Tetragonal Cu2FeF4 from first principles

The starting structure is that of Li2VF4 (P4122), with V replaced by Fe, and Li replaced by Cu.

VASP relaxed the atoms and the lattice in PBE+U, with PBE PAW potentials (F, Fe_pv, Cu), a 520 eV cutoff, Gaussian smearing of 0.05 eV, U = 5.3 eV on Fe d and 4×4×3 k-points along the computed cell's own vectors. r2SCAN was run once at that geometry, with no U, from the same starting spins. The spins are collinear and spin–orbit coupling is left out, so no moment has an orbital part. An atom's moment is the part within a sphere round it, so the atoms' moments needn't add up to the cell's. In a test, such moments on V to Ni lay typically 0.2 to 0.4 μB from measured ordered moments. In a test, a search of spin orders like the one below ended with antiparallel spins for three in four known antiferromagnets, and with parallel ones for seven in eight ferromagnets.

Computing times, on virtual CPUs of a shared server
Method | k-points | Work | Runs | Total CPU time
PBE+U (VASP) | 4×4×3 | 1 cell of 28 atoms, relaxed | 9 | 58 h
r2SCAN (VASP) | 4×4×3 | 1 cell of 28 atoms, fixed geometry | 1 | 7.3 h
A total includes any relaxation, mostly from another method's geometry, and further runs for band edges, spin states, other properties or references, whose cells and meshes can differ.

The atoms moved far, or the cell changed much in shape, as it relaxed. So its bonds may not be those of the starting structure. The PBE+U formation energy is against the pure elements, each relaxed by the same method but with no U on Fe. It includes the fitted corrections of Wang et al. (2021) that the Materials Project uses: −0.462 eV for each F and −2.256 eV for each Fe. In a test on known compounds, such values lay typically 0.05 eV per atom from measured enthalpies, and over 0.18 in one case of ten. It doesn't show whether the crystal is stable against other compounds.

Net spin moment of the 28-atom cell: PBE+U gives 0.00 μB, r2SCAN gives 0.00 μB
Formation energy: PBE+U gives −1.739 eV/atom
Volume: PBE+U gives 14.57 Å³ per atom

In PBE+U the state given has antiparallel spins that cancel, and a gap at the computed k-points. Its spins started with sizes of 5 μB on Fe. The crystal was first relaxed from a start with parallel spins, and two other patterns of signs were then tried at that geometry. The lower lay 3 meV per atom of Fe below the first state, so it was relaxed in its turn and is the one given. The first had parallel spins, with a net moment of 16.00 μB for this cell. So small a difference leaves the true order open. The relaxation kept the symmetry of the atoms and their starting spins. Any distortions of under 0.02 Å were then averaged out.

The crystal is tetragonal (P4122). Its 28-atom cell in extended XYZ format, in Å:
28
Lattice="6.4683 0 0 0 6.4683 0 0 0 9.7517" pbc="T T T"
F 0.166 1.478 7.567
F 0.166 4.99 7.061
F 1.478 0.166 9.498
F 1.478 6.302 5.129
F 1.373 3.218 0.151
F 1.373 3.25 4.725
F 3.218 1.373 7.163
F 3.218 5.096 7.465
F 3.25 1.373 2.589
F 3.25 5.096 2.287
F 5.096 3.25 5.027
F 5.096 3.218 9.6
F 4.99 6.302 4.623
F 4.99 0.166 0.253
F 6.302 1.478 2.185
F 6.302 4.99 2.691
Fe 0 1.701 0
Fe 0 4.767 4.876
Fe 1.701 0 7.314
Fe 4.767 0 2.438
Cu 1.024 1.024 3.657
Cu 1.024 5.444 1.219
Cu 3.141 3.234 7.314
Cu 3.234 3.141 0
Cu 3.234 3.327 4.876
Cu 3.327 3.234 2.438
Cu 5.444 1.024 6.095
Cu 5.444 5.444 8.533

Spin moments in μB, in the same order of atoms:
PBE+U: 0.00 0.00 0.00 0.00 0.02 0.02 −0.02 −0.02 −0.02 −0.02 0.02 0.02 0.00 0.00 0.00 0.00 3.78 3.78 −3.78 −3.78 0.00 0.00 0.00 0.00 0.00 0.00 0.00 0.00
r2SCAN: −0.01 −0.01 0.01 0.01 0.03 0.03 −0.03 −0.03 −0.03 −0.03 0.03 0.03 0.01 0.01 −0.01 −0.01 3.69 3.69 −3.69 −3.69 0.00 0.00 0.00 0.00 0.00 0.00 0.00 0.00